Relaxed structures: InGaAl2O6

In InGaAl2O6, a fraction x of the Al atoms was replaced by Sc. Every composition used one cell of 10 atoms with 2 of these sites, and the atoms and the lattice relaxed.

InGaAl2O6 (Cm), relaxed in PBE (VASP):
{"group": "Cm", "cell": {"a": 12.634, "b": 3.111, "c": 5.89, "beta": 102.4}, "sites": [["Al", "2a", 0.0854, 0, 0.7905], ["Al", "2a", 0.4063, 0.5, 0.2032], ["Ga", "2a", 0.3483, 0, 0.6929], ["In", "2a", 0.1542, 0.5, 0.3189], ["O", "2a", 0.0117, 0.5, 0.7411], ["O", "2a", 0.159, 0, 0.0797], ["O", "2a", 0.1758, 0, 0.5903], ["O", "2a", 0.3343, 0.5, 0.44], ["O", "2a", 0.3475, 0.5, 0.8982], ["O", "2a", 0.4776, 0, 0.2453]]}

InGaAl2O6 (Cm), relaxed in LDA (CP2K):
{"group": "Cm", "cell": {"a": 12.321, "b": 3.063, "c": 5.799, "beta": 102.6}, "sites": [["Al", "2a", 0.0862, 0, 0.7913], ["Al", "2a", 0.4041, 0.5, 0.2023], ["Ga", "2a", 0.3475, 0, 0.6926], ["In", "2a", 0.1537, 0.5, 0.318], ["O", "2a", 0.0116, 0.5, 0.7423], ["O", "2a", 0.1632, 0, 0.0799], ["O", "2a", 0.1761, 0, 0.589], ["O", "2a", 0.3348, 0.5, 0.4435], ["O", "2a", 0.346, 0.5, 0.8969], ["O", "2a", 0.4769, 0, 0.2442]]}

InGaScAlO6 (Cm), relaxed in PBE (VASP):
{"group": "Cm", "cell": {"a": 12.887, "b": 3.225, "c": 6.061, "beta": 103.4}, "sites": [["Al", "2a", 0.0914, 0, 0.7949], ["Ga", "2a", 0.1563, 0.5, 0.3042], ["In", "2a", 0.3394, 0, 0.6796], ["O", "2a", 0.0044, 0.5, 0.2669], ["O", "2a", 0.0196, 0.5, 0.7542], ["O", "2a", 0.1532, 0, 0.098], ["O", "2a", 0.1636, 0, 0.5671], ["O", "2a", 0.3149, 0.5, 0.4195], ["O", "2a", 0.339, 0.5, 0.902], ["Sc", "2a", 0.4182, 0.5, 0.2136]]}

InGaScAlO6 (Cm), relaxed in LDA (CP2K):
{"group": "Cm", "cell": {"a": 12.593, "b": 3.169, "c": 5.942, "beta": 103.22}, "sites": [["Al", "2a", 0.4064, 0.5, 0.2039], ["Ga", "2a", 0.3431, 0, 0.693], ["In", "2a", 0.1589, 0.5, 0.3209], ["O", "2a", 0.1665, 0, 0.0995], ["O", "2a", 0.1839, 0, 0.5793], ["O", "2a", 0.3367, 0.5, 0.4382], ["O", "2a", 0.3456, 0.5, 0.8994], ["O", "2a", 0.4798, 0, 0.2431], ["O", "2a", 0.4962, 0, 0.7331], ["Sc", "2a", 0.0828, 0, 0.7896]]}

InGaSc2O6 (Cm), unstable to distortion according to a learned potential, relaxed in PBE (VASP):
{"group": "Cm", "cell": {"a": 11.503, "b": 3.195, "c": 6.95, "beta": 105.56}, "sites": [["Ga", "2a", 0.1467, 0.5, 0.3474], ["In", "2a", 0.3504, 0, 0.6634], ["O", "2a", 0.0322, 0.5, 0.8002], ["O", "2a", 0.1492, 0, 0.5188], ["O", "2a", 0.2149, 0, 0.1423], ["O", "2a", 0.2903, 0.5, 0.8553], ["O", "2a", 0.3317, 0.5, 0.4536], ["O", "2a", 0.4807, 0, 0.209], ["Sc", "2a", 0.1399, 0, 0.8375], ["Sc", "2a", 0.364, 0.5, 0.1727]]}
